Computed properties of In4GaPAs4 (I-4m2)

The starting structure is that of InAs (F-43m), with 1/5 of the In replaced by Ga and 1/5 of the As replaced by P in one ordered arrangement.

Method
VASP relaxed the cell in PBEsol, with PBE PAW potentials (P, Ga_d, As, In_d), a 450 eV cutoff, Gaussian smearing of 0.02 eV. That geometry also served for the hybrid HSE06 (VASP). A copy was also relaxed with the machine-learned potential MACE-MPA-0.

Computing times, on virtual CPUs of a shared server
Method | k-points | One run
PBEsol (VASP) | 6×6×6 | 4.4 min on 1 CPU
revTPSS (VASP) | 6×6×6 | 9.3 min on 2 CPUs
HSE06 (VASP) | 3×3×3 | 6.3 min on 6 CPUs
MACE-MPA-0 | n/a | under 1 s on 1 CPU
One run is the wall time to compute the 10-atom cell from scratch, at fixed geometry with those k-points, plus any analysis of its bands, orbitals and charges, which differs between methods.

The formation energy's elemental references include orthorhombic P.

Properties
Property | Method and value
Band gap (eV) | PBEsol gives 0.00, HSE06 gives 0.74
Formation energy (eV/atom) | PBEsol gives −0.206, MACE-MPA-0 gives −0.254
Volume per atom (Å³) | PBEsol gives 26.52, MACE-MPA-0 gives 27.90
Bulk modulus (GPa) | PBEsol gives 60, MACE-MPA-0 gives 57
Highest TO phonon at Γ (cm⁻¹) | PBEsol gives 306, MACE-MPA-0 gives 305

It has no band gap in PBEsol.

Stability
At 0 K, PBEsol finds no imaginary vibration at the zone centre.

Structure
data_In4GaPAs4
_symmetry_space_group_name_H-M 'I-4m2'
_symmetry_Int_Tables_number 119
_cell_length_a 4.217
_cell_length_b 4.217
_cell_length_c 29.825
_cell_angle_alpha 90
_cell_angle_beta 90
_cell_angle_gamma 90
loop_
_atom_site_label
_atom_site_fract_x
_atom_site_fract_y
_atom_site_fract_z
P1 0 0 0.5
Ga1 0 0.5 0.25
As1 0 0 0.1007
As2 0 0 0.2948
In1 0 0.5 0.0486
In2 0.5 0 0.1527

Ga has 4 As at 2.50 Å.